Relaxed structures: ScNbSi4

In ScNbSi4, one Nb atom in 4 was replaced by Mo or W. All runs used one cell of 24 atoms, in which the atoms and the lattice relaxed.

Mo substituting for Nb in ScNbSi4 (I4/mmm), 1 in 4, relaxed in PBEsol (VASP):
{"group": "I4/mmm", "cell": {"a": 7.179, "c": 15.79}, "sites": [["Mo", "2a", 0, 0, 0], ["Nb", "2b", 0, 0, 0.5], ["Nb", "4d", 0, 0.5, 0.25], ["Sc", "4c", 0, 0.5, 0], ["Sc", "4e", 0, 0, 0.2513], ["Si", "16n", 0, 0.246, 0.1236], ["Si", "16n", 0, 0.2515, 0.375]]}

W substituting for Nb in ScNbSi4 (I4/mmm), 1 in 4, relaxed in PBEsol (VASP):
{"group": "I4/mmm", "cell": {"a": 7.183, "c": 15.765}, "sites": [["Nb", "2b", 0, 0, 0.5], ["Nb", "4d", 0, 0.5, 0.25], ["Sc", "4c", 0, 0.5, 0], ["Sc", "4e", 0, 0, 0.2511], ["Si", "16n", 0, 0.2462, 0.1233], ["Si", "16n", 0, 0.2512, 0.3749], ["W", "2a", 0, 0, 0]]}
